Monoclinic Hf2Zr2Ni2In5 from first principles

The starting structure is that of Zr4Co2In5 (P2/m), with Co replaced by Ni, and the Zr on one of its sites replaced by Hf.

VASP relaxed the atoms and the lattice in PBE, with PBE PAW potentials (Ni_pv, Zr_sv, In_d, Hf_pv), a 520 eV cutoff, Gaussian smearing of 0.1 eV and 4×8×3 k-points along the computed cell's own vectors. The spins are collinear and spin–orbit coupling is left out, so no moment has an orbital part. An atom's moment is the part within a sphere round it, so the atoms' moments needn't add up to the cell's.

Computing times, on virtual CPUs of a shared Intel Xeon server
Method | k-points | Work | Runs | Total CPU time
PBE (VASP) | 4×8×3 | 1 cell of 11 atoms, relaxed | 7 | 12 h
A total includes any relaxation, mostly from another method's geometry, and further runs for band edges, spin states, other properties or references, whose cells and meshes can differ.

The PBE formation energy is against the pure elements, each relaxed by the same method, and has no fitted corrections. In a test on known compounds, such values lay typically 0.05 eV per atom from measured enthalpies, and over 0.18 in one case of ten. It doesn't show whether the crystal is stable against other compounds.

The crystal is monoclinic, P2/m (No. 10), with a = 7.531 Å, b = 3.312 Å, c = 9.030 Å, β = 95.1°. These and the sites are of the conventional cell, and the computed one has 11 atoms.

Element | Site | Position | Spin moment in PBE (μB)
Ni | 2m | 0.0754, 0, 0.6302 | 0.00
Zr | 2n | 0.2077, 1/2, 0.4359 | 0.00
In | 2m | 0.5383, 0, 0.3330 | 0.00
In | 2m | 0.1526, 0, 0.1377 | 0.00
In | 1d | 1/2, 0, 0 | 0.00
Hf | 2n | 0.8116, 1/2, 0.1596 | 0.00

Property | Method and value
Net spin moment of the 11-atom cell | PBE gives 0.00 μB
Formation energy | PBE gives −0.333 eV/atom
Volume | PBE gives 20.40 Å³ per atom

In PBE the state given has no atom with a moment of 0.1 μB or more, and no gap or one of under 0.1 eV. Its spins started with sizes of 1.5 μB on Ni. The crystal was first relaxed from a start with parallel spins, and two other patterns of signs were then tried at that geometry. Both ended with much the same moments as the first. An order that wasn't tried may lie lower. The relaxation kept the symmetry of the atoms and their starting spins. Any distortions of under 0.02 Å were then averaged out.